Relaxed structures: Fe2CoNi3

Films of Fe2CoNi3 with (100) faces were cut to different thicknesses. Each has the bulk's composition, and bare surfaces. Indices refer to the conventional cell of the ordered crystal (Cmmm). On the tetragonal axes of the simpler crystal in which Fe and Co aren't told apart, (100) is of the type {110}. The in-plane lattice was held at the bulk's, and all atoms relaxed.

The (100) surface of Fe2CoNi3 (Cmmm), 3.5 Å film, spin-polarized, relaxed in r2SCAN:
12
Lattice="10.6179 0 0 0 3.5527 0 0 0 14.7323" pbc="T T F"
Fe 1.903 0 6.436
Fe 8.714 0 6.436
Ni 0 1.776 6.404
Ni 3.619 1.776 6.642
Ni 6.999 1.776 6.642
Co 5.309 0 6.719
Co 0 0 8.013
Ni 1.69 1.776 8.09
Ni 8.928 1.776 8.09
Fe 3.405 0 8.297
Fe 7.212 0 8.297
Ni 5.309 1.776 8.328

The (100) surface of Fe2CoNi3 (Cmmm), 3.5 Å film, spin-polarized, relaxed in PBEsol:
12
Lattice="10.447 0 0 0 3.5392 0 0 0 14.7323" pbc="T T F"
Ni 0 1.77 6.394
Fe 1.81 0 6.474
Fe 8.637 0 6.474
Ni 3.566 1.77 6.657
Ni 6.881 1.77 6.657
Co 5.223 0 6.76
Co 0 0 7.973
Ni 1.658 1.77 8.075
Ni 8.789 1.77 8.075
Fe 3.414 0 8.258
Fe 7.033 0 8.258
Ni 5.223 1.77 8.339

The (100) surface of Fe2CoNi3 (Cmmm), 5.2 Å film, spin-polarized, relaxed in r2SCAN:
18
Lattice="10.6179 0 0 0 3.5527 0 0 0 16.4645" pbc="T T F"
Fe 1.76 0 6.504
Co 5.309 0 6.499
Fe 8.858 0 6.504
Ni 3.545 1.776 6.539
Ni 7.072 1.776 6.539
Ni 0 1.776 6.57
Co 0 0 8.232
Fe 3.576 0 8.232
Fe 7.042 0 8.232
Ni 1.773 1.776 8.232
Ni 5.309 1.776 8.232
Ni 8.844 1.776 8.232
Ni 0 1.776 9.894
Ni 3.545 1.776 9.926
Ni 7.072 1.776 9.926
Fe 1.76 0 9.96
Co 5.309 0 9.965
Fe 8.858 0 9.96

The (100) surface of Fe2CoNi3 (Cmmm), 5.2 Å film, spin-polarized, relaxed in PBEsol:
18
Lattice="10.447 0 0 0 3.5392 0 0 0 16.4645" pbc="T T F"
Fe 1.728 0 6.51
Co 5.223 0 6.511
Fe 8.719 0 6.51
Ni 0 1.77 6.566
Ni 3.496 1.77 6.555
Ni 6.951 1.77 6.555
Co 0 0 8.232
Fe 3.535 0 8.232
Fe 6.911 0 8.232
Ni 1.745 1.77 8.232
Ni 5.223 1.77 8.232
Ni 8.702 1.77 8.232
Ni 0 1.77 9.899
Ni 3.496 1.77 9.909
Ni 6.951 1.77 9.909
Fe 1.728 0 9.955
Co 5.223 0 9.954
Fe 8.719 0 9.955

The (100) surface of Fe2CoNi3 (Cmmm), 6.9 Å film, spin-polarized, relaxed in r2SCAN:
24
Lattice="10.6179 0 0 0 3.5527 0 0 0 18.1968" pbc="T T F"
Fe 1.707 0 6.469
Co 5.309 0 6.484
Fe 8.911 0 6.469
Ni 0 1.776 6.547
Ni 3.537 1.776 6.544
Ni 7.081 1.776 6.544
Co 0 0 8.201
Fe 3.577 0 8.224
Fe 7.041 0 8.224
Ni 1.765 1.776 8.215
Ni 5.309 1.776 8.229
Ni 8.853 1.776 8.215
Fe 1.732 0 9.973
Co 5.309 0 9.995
Fe 8.885 0 9.973
Ni 0 1.776 9.967
Ni 3.544 1.776 9.982
Ni 7.074 1.776 9.982
Co 0 0 11.713
Fe 3.602 0 11.727
Fe 7.016 0 11.727
Ni 1.772 1.776 11.653
Ni 5.309 1.776 11.65
Ni 8.846 1.776 11.653

The (100) surface of Fe2CoNi3 (Cmmm), 6.9 Å film, spin-polarized, relaxed in PBEsol:
24
Lattice="10.447 0 0 0 3.5392 0 0 0 18.1968" pbc="T T F"
Fe 1.748 0 6.527
Fe 8.699 0 6.527
Co 5.223 0 6.569
Ni 0 1.77 6.558
Ni 3.518 1.77 6.587
Ni 6.929 1.77 6.587
Co 0 0 8.168
Fe 3.524 0 8.224
Fe 6.923 0 8.224
Ni 1.742 1.77 8.217
Ni 8.705 1.77 8.217
Ni 5.223 1.77 8.276
Ni 0 1.77 9.921
Fe 1.7 0 9.972
Co 5.223 0 10.029
Fe 8.747 0 9.972
Ni 3.481 1.77 9.98
Ni 6.966 1.77 9.98
Co 0 0 11.628
Ni 1.706 1.77 11.61
Ni 5.223 1.77 11.639
Ni 8.741 1.77 11.61
Fe 3.476 0 11.67
Fe 6.971 0 11.67
